Relaxed structures: Ir4As4Te3Se

In Ir4As4Te3Se, every Ir atom was replaced by Co or Rh. Each began in the structure of Ir4As4Te3Se, and the atoms and the lattice relaxed within its symmetry.

Co4As4Te3Se (R3), relaxed in PBEsol (VASP):
{"group": "R3", "cell": {"a": 8.271, "c": 10.222}, "sites": [["As", "3a", 0, 0, 0.621], ["As", "9b", 0.0055, 0.7544, 0.1246], ["Co", "3a", 0, 0, 0.0105], ["Co", "9b", 0.1558, 0.8222, 0.3307], ["Se", "3a", 0, 0, 0.3746], ["Te", "9b", 0.0858, 0.4141, 0.5427]]}

Co4As4Te3Se (R3), relaxed in r2SCAN (VASP):
{"group": "R3", "cell": {"a": 8.371, "c": 10.303}, "sites": [["As", "3a", 0, 0, 0.6191], ["As", "9b", 0.0029, 0.753, 0.1251], ["Co", "3a", 0, 0, 0.0103], ["Co", "9b", 0.1567, 0.8223, 0.3306], ["Se", "3a", 0, 0, 0.3773], ["Te", "9b", 0.0841, 0.416, 0.5421]]}

Co4As4Te3Se (R3), held on the lattice of Ir4As4Te3Se, relaxed in HSE06 (VASP):
{"group": "R3", "cell": {"a": 8.619, "c": 10.666}, "sites": [["As", "3a", 0, 0, 0.6161], ["As", "9b", 0, 0.7518, 0.1258], ["Co", "3a", 0, 0, 0.0103], ["Co", "9b", 0.1572, 0.8226, 0.3304], ["Se", "3a", 0, 0, 0.3819], ["Te", "9b", 0.0031, 0.2513, 0.8743]]}

Co4As4Te3Se (R3), held on the lattice of Ir4As4Te3Se, relaxed in PBEsol (VASP):
{"group": "R3", "cell": {"a": 8.615, "c": 10.685}, "sites": [["As", "3a", 0, 0, 0.619], ["As", "9b", 0.0035, 0.7535, 0.1252], ["Co", "3a", 0, 0, 0.0106], ["Co", "9b", 0.1566, 0.8223, 0.3304], ["Se", "3a", 0, 0, 0.3774], ["Te", "9b", 0.0843, 0.4157, 0.542]]}

Co4As4Te3Se (R3), held on the lattice of Ir4As4Te3Se, relaxed in r2SCAN (VASP):
{"group": "R3", "cell": {"a": 8.675, "c": 10.726}, "sites": [["As", "3a", 0, 0, 0.6167], ["As", "9b", 0.0006, 0.752, 0.1258], ["Co", "3a", 0, 0, 0.0108], ["Co", "9b", 0.1574, 0.8218, 0.3301], ["Se", "3a", 0, 0, 0.3804], ["Te", "9b", 0.0017, 0.2507, 0.8747]]}
